Orthorhombic Na2CuCrF6 from first principles

The starting structure is that of Na2LiAlF6 (P21/c), with Al replaced by Cr, and Li replaced by Cu.

Method
VASP relaxed the atoms and the lattice in PBE+U, with PBE PAW potentials (F, Na_pv, Cr_pv, Cu), a 520 eV cutoff, Gaussian smearing of 0.05 eV, U = 3.7 eV on Cr d and 5×4×5 k-points along the computed cell's own vectors. r2SCAN was run once at that geometry, with no U, from the same starting spins. Its potential for Cr has the 3p shell in the core. The spins are collinear and spin–orbit coupling is left out, so no moment has an orbital part. An atom's moment is the part within a sphere round it, so the atoms' moments needn't add up to the cell's. In a test, such moments on V to Ni lay typically 0.2 to 0.4 μB from measured ordered moments. In a test, a search of spin orders like the one below ended with antiparallel spins for three in four known antiferromagnets, and with parallel ones for seven in eight ferromagnets.

Computing times, on virtual CPUs of a shared Intel Xeon server
Method | k-points | Work | Runs | Total CPU time
PBE+U (VASP) | 5×4×5 | 1 cell of 20 atoms, relaxed | 3 | 2 h
r2SCAN (VASP) | 5×4×5 | 1 cell of 20 atoms, fixed geometry | 1 | 1.7 h
A total includes any relaxation, mostly from another method's geometry, and further runs for band edges, spin states, other properties or references, whose cells and meshes can differ.

The atoms moved far, or the cell changed much in shape, as it relaxed. So its bonds may not be those of the starting structure. The PBE+U formation energy is against the pure elements, each relaxed by the same method but with no U on Cr. It includes the fitted corrections of Wang et al. (2021) that the Materials Project uses: −0.462 eV for each F and −1.999 eV for each Cr. In a test on known compounds, such values lay typically 0.05 eV per atom from measured enthalpies, and over 0.18 in one case of ten. It doesn't show whether the crystal is stable against other compounds.

Structure
The crystal is orthorhombic, Pnnm (No. 58), with a = 5.396 Å, b = 5.403 Å, c = 9.581 Å. These and the sites are of the conventional cell, and the computed one has 20 atoms.

Element | Site | Position | Spin moment in PBE+U (μB) | Spin moment in r2SCAN (μB)
F | 8h | 0.1528, 0.2967, 0.3568 | 0.00 | 0.01
F | 4g | 0.1910, 0.2048, 0 | 0.00 | 0.00
Na | 4e | 0, 0, 0.2162 | 0.00 | 0.00
Cr | 2d | 1/2, 0, 0 | 2.93 | 2.88
Cu | 2c | 0, 1/2, 0 | −0.01 | −0.01

Results
Property | Method and value
Net spin moment of the 20-atom cell | PBE+U gives 6.00 μB, r2SCAN gives 6.00 μB
Formation energy | PBE+U gives −2.683 eV/atom
Volume | PBE+U gives 13.97 Å³ per atom

In PBE+U the state given has parallel spins, and a gap at the computed k-points. Its spins started with sizes of 4 μB on Cr and 1 μB on Cu. The crystal was first relaxed from a start with parallel spins, and one other pattern of signs was then tried at that geometry. The first state is the one given. The other had antiparallel spins that cancel, and lay within 1 meV per atom of Cr of it, above or below. So small a difference leaves the true order open. The relaxation kept the symmetry of the atoms and their starting spins. Any distortions of under 0.02 Å were then averaged out. The crystal started in the space group P21/c and ended in Pnnm.